Crystal record: MoWCr10 (Pmmm)

MoWCr10 was built from MoCr5 (Cmmm) by making a 1 + 1 superlattice of Mo and W (100) planes ({110} on the underlying cubic axes).

r2SCAN: meta-GGA DFT (VASP), gave the structure
PBEsol: plane-wave DFT (VASP), relaxed for itself
SevenNet-0: machine-learned potential, relaxed for itself
BEEF-vdW: plane-wave DFT (VASP), at the r2SCAN geometry

Computing times, on virtual CPUs of a shared Intel Xeon server
Method | k-points | One run
r2SCAN (VASP) | 12×8×3 | not given
r2SCAN (GPAW) | 12×8×3 | 10 min on 8 CPUs
PBEsol (VASP) | 12×8×3 | not given
BEEF-vdW (VASP) | 12×8×3 | not given
r2SCAN+rVV10 (VASP) | 12×8×3 | not given
SevenNet-0 | n/a | under 1 s on 1 CPU
One run is the wall time to compute the 12-atom cell from scratch, at fixed geometry with those k-points, plus any analysis of its bands, orbitals and charges, which differs between methods.

The properties listed below are for a state with no moment on Cr. BEEF-vdW is a GGA with nonlocal correlation for dispersion forces, fitted with surface chemistry in mind. The density of states is a broadened average over interpolated bands, and can be 20% or more from the value at the Fermi level itself. The k-mesh alone can make changes of about 3% in the density of states, so its trend here is hardly resolved. A review of the runs doubts the formation energy from r2SCAN (VASP) and r2SCAN+rVV10 (VASP), as a missing or small moment may come from starting with too little spin, or none.

The crystal is orthorhombic (Pmmm). Its primitive cell in POSCAR format:
MoWCr10
1.0
0 2.8942 0
0 0 4.0973
12.223 0 0
Cr W Mo
10 1 1
Direct
0.5 0 0.5
0.5 0.5 0
0 0 0.3306
0 0.5 0.8302
0 0 0.6694
0 0.5 0.1698
0.5 0 0.1731
0.5 0.5 0.6722
0.5 0 0.8269
0.5 0.5 0.3278
0 0 0
0 0.5 0.5

Property | Method and value
Formation energy (eV/atom) | r2SCAN gives 0.292, PBEsol gives 0.059, SevenNet-0 gives −0.039
Volume per atom (Å³) | r2SCAN gives 12.08, PBEsol gives 11.94, SevenNet-0 gives 12.37
Bulk modulus (GPa) | SevenNet-0 gives 213
Density of states within 0.4 eV of E_F (states/eV per atom) | r2SCAN gives 0.67, PBEsol gives 0.78, BEEF-vdW gives 0.79

It has no band gap in r2SCAN, and the states at the Fermi level are mainly Cr d.

At 0 K, SevenNet-0 finds no imaginary vibration in a supercell of 48 atoms. In r2SCAN it is unstable against its elements.